Relaxed structures: TaNbN

One point defect at a time was put into TaNbN: N vacancy; Nb vacancy; H interstitial. The perfect cell has 27 atoms. Its lattice was held, and the atoms relaxed.

A neutral N vacancy in TaNbN (P3m1), 27-atom cell, relaxed in PBEsol (Quantum ESPRESSO):
{"group": "R3m", "cell": {"a": 9.285, "c": 14.426}, "sites": [["N", "3a", 0, 0, 0.3328], ["N", "3a", 0, 0, 0.6658], ["N", "18c", 0.001, 0.3343, 0.6659], ["Nb", "9b", 0.1084, 0.5542, 0.4165], ["Nb", "9b", 0.1086, 0.5543, 0.7524], ["Nb", "9b", 0.111, 0.5555, 0.0837], ["Ta", "9b", 0.2198, 0.1099, 0.9162], ["Ta", "9b", 0.2214, 0.4427, 0.9172], ["Ta", "9b", 0.222, 0.4441, 0.2495]]}

A neutral Nb vacancy in TaNbN (P3m1), 27-atom cell, relaxed in PBEsol (Quantum ESPRESSO):
{"group": "R3m", "cell": {"a": 9.285, "c": 14.426}, "sites": [["N", "9b", 0.2199, 0.4399, 0.111], ["N", "9b", 0.2205, 0.441, 0.7786], ["N", "9b", 0.2211, 0.4421, 0.4424], ["Nb", "3a", 0, 0, 0.1945], ["Nb", "3a", 0, 0, 0.5266], ["Nb", "18c", 0.004, 0.336, 0.528], ["Ta", "9b", 0.1087, 0.2174, 0.6958], ["Ta", "9b", 0.1092, 0.2184, 0.3606], ["Ta", "9b", 0.111, 0.5555, 0.6948]]}

A neutral H interstitial in TaNbN (P3m1), 27-atom cell, relaxed in PBEsol (Quantum ESPRESSO):
{"group": "R3m", "cell": {"a": 9.285, "c": 14.426}, "sites": [["H", "3a", 0, 0, 0.8333], ["N", "3a", 0, 0, 0.0014], ["N", "3a", 0, 0, 0.3328], ["N", "3a", 0, 0, 0.6635], ["N", "18c", 0.0001, 0.3327, 0.3328], ["Nb", "9b", 0.1108, 0.5554, 0.7504], ["Nb", "9b", 0.111, 0.5555, 0.0836], ["Nb", "9b", 0.111, 0.2219, 0.7494], ["Ta", "9b", 0.2219, 0.4438, 0.5848], ["Ta", "9b", 0.222, 0.444, 0.2501], ["Ta", "9b", 0.2222, 0.4444, 0.917]]}
